Relaxed structures: TiGeSi

Superlattices of TiGeSi and HfGeSi were built with (100) interfaces. Each has n planes of Ti and then n of Hf, and n was varied. Indices refer to the conventional cell of the ordered crystal (F222). Each stands free: its atoms and lattice relaxed, so the two kinds of layer share one in-plane lattice. The two pure crystals are given unstrained, in the same structure.

HfTiGe2Si2 (F222), 1 + 1 superlattice, relaxed in PBE (VASP):
{"group": "F222", "cell": {"a": 5.043, "b": 8.626, "c": 8.912}, "sites": [["Ge", "8i", 0.25, 0.0892, 0.25], ["Hf", "4b", 0, 0, 0.5], ["Si", "8f", 0, 0.163, 0], ["Ti", "4d", 0.25, 0.25, 0.75]]}

HfGeSi (F222), relaxed in PBE (VASP):
{"group": "F222", "cell": {"a": 5.148, "b": 8.792, "c": 9.035}, "sites": [["Ge", "8i", 0.25, 0.0908, 0.25], ["Hf", "4b", 0, 0, 0.5], ["Hf", "4d", 0.25, 0.25, 0.75], ["Si", "8f", 0, 0.1581, 0]]}
